Relaxed structures: V2NiRh

A uniaxial stress strained V2NiRh along [100]. Positive strain is tensile. Indices refer to the conventional cell of the ordered crystal (Cmcm). The atoms and the rest of the lattice relaxed, so that the only stress is the imposed one.

V2NiRh (Cmcm), +1% uniaxial strain along [100], relaxed in r2SCAN (VASP):
{"group": "Cmcm", "cell": {"a": 5.894, "b": 6.437, "c": 5.343}, "sites": [["Ni", "4c", 0, 0.2909, 0.75], ["Rh", "4c", 0, 0.2974, 0.25], ["V", "8e", 0.2012, 0, 0]]}

V2NiRh (Cmcm), +1% uniaxial strain along [100], relaxed in PBEsol (VASP):
{"group": "Cmcm", "cell": {"a": 5.965, "b": 6.326, "c": 5.277}, "sites": [["Ni", "4c", 0, 0.2924, 0.75], ["Rh", "4c", 0, 0.2989, 0.25], ["V", "8e", 0.2007, 0, 0]]}

V2NiRh (Cmcm), +2% uniaxial strain along [100], relaxed in r2SCAN (VASP):
{"group": "Cmcm", "cell": {"a": 5.952, "b": 6.408, "c": 5.323}, "sites": [["Ni", "4c", 0, 0.2914, 0.75], ["Rh", "4c", 0, 0.2984, 0.25], ["V", "8e", 0.2007, 0, 0]]}

V2NiRh (Cmcm), +2% uniaxial strain along [100], relaxed in PBEsol (VASP):
{"group": "Cmcm", "cell": {"a": 6.024, "b": 6.297, "c": 5.26}, "sites": [["Ni", "4c", 0, 0.2925, 0.75], ["Rh", "4c", 0, 0.2996, 0.25], ["V", "8e", 0.2006, 0, 0]]}

V2NiRh (Cmcm), +3% uniaxial strain along [100], relaxed in r2SCAN (VASP):
{"group": "Cmcm", "cell": {"a": 6.011, "b": 6.38, "c": 5.304}, "sites": [["Ni", "4c", 0, 0.2917, 0.75], ["Rh", "4c", 0, 0.2992, 0.25], ["V", "8e", 0.2005, 0, 0]]}

V2NiRh (Cmcm), +3% uniaxial strain along [100], relaxed in PBEsol (VASP):
{"group": "Cmcm", "cell": {"a": 6.083, "b": 6.269, "c": 5.244}, "sites": [["Ni", "4c", 0, 0.2924, 0.75], ["Rh", "4c", 0, 0.3001, 0.25], ["V", "8e", 0.2006, 0, 0]]}

V2NiRh (Cmcm), +3% uniaxial strain along [100], other dimensions held, relaxed in r2SCAN (VASP):
{"group": "Cmcm", "cell": {"a": 6.011, "b": 6.466, "c": 5.362}, "sites": [["Ni", "4c", 0, 0.2916, 0.75], ["Rh", "4c", 0, 0.2985, 0.25], ["V", "8e", 0.2004, 0, 0]]}

V2NiRh (Cmcm), +3% uniaxial strain along [100], other dimensions held, relaxed in PBEsol (VASP):
{"group": "Cmcm", "cell": {"a": 6.083, "b": 6.356, "c": 5.294}, "sites": [["Ni", "4c", 0, 0.2927, 0.75], ["Rh", "4c", 0, 0.2996, 0.25], ["V", "8e", 0.2005, 0, 0]]}
